Relaxed structures: HfMoN2

A uniaxial stress strained HfMoN2 along [0001]. Positive strain is tensile. The atoms and the rest of the lattice relaxed, so that the only stress is the imposed one.

HfMoN2 (P-6), +1% uniaxial strain along [0001], relaxed in PBE (Quantum ESPRESSO):
{"group": "P-6", "cell": {"a": 5.262, "c": 5.918}, "sites": [["Hf", "1c", "1/3", "2/3", 0], ["Hf", "1d", "1/3", "2/3", 0.5], ["Hf", "1e", "2/3", "1/3", 0], ["Mo", "1f", "2/3", "1/3", 0.5], ["Mo", "2g", 0, 0, 0.2418], ["N", "6l", 0.3819, 0.0041, 0.2522]]}

HfMoN2 (P-6), +2% uniaxial strain along [0001], relaxed in PBE (Quantum ESPRESSO):
{"group": "P-6", "cell": {"a": 5.252, "c": 5.977}, "sites": [["Hf", "1c", "1/3", "2/3", 0], ["Hf", "1d", "1/3", "2/3", 0.5], ["Hf", "1e", "2/3", "1/3", 0], ["Mo", "1f", "2/3", "1/3", 0.5], ["Mo", "2g", 0, 0, 0.2406], ["N", "6l", 0.3821, 0.004, 0.2521]]}

HfMoN2 (P-6), +3% uniaxial strain along [0001], relaxed in PBE (Quantum ESPRESSO):
{"group": "P-6", "cell": {"a": 5.243, "c": 6.035}, "sites": [["Hf", "1c", "1/3", "2/3", 0], ["Hf", "1d", "1/3", "2/3", 0.5], ["Hf", "1e", "2/3", "1/3", 0], ["Mo", "1f", "2/3", "1/3", 0.5], ["Mo", "2g", 0, 0, 0.2379], ["N", "6l", 0.3822, 0.0038, 0.2516]]}

HfMoN2 (P-6), +3% uniaxial strain along [0001], other dimensions held, relaxed in PBE (Quantum ESPRESSO):
{"group": "P-6", "cell": {"a": 5.273, "c": 6.035}, "sites": [["Hf", "1c", "1/3", "2/3", 0], ["Hf", "1d", "1/3", "2/3", 0.5], ["Hf", "1e", "2/3", "1/3", 0], ["Mo", "1f", "2/3", "1/3", 0.5], ["Mo", "2g", 0, 0, 0.2363], ["N", "6l", 0.3812, 0.0037, 0.2513]]}
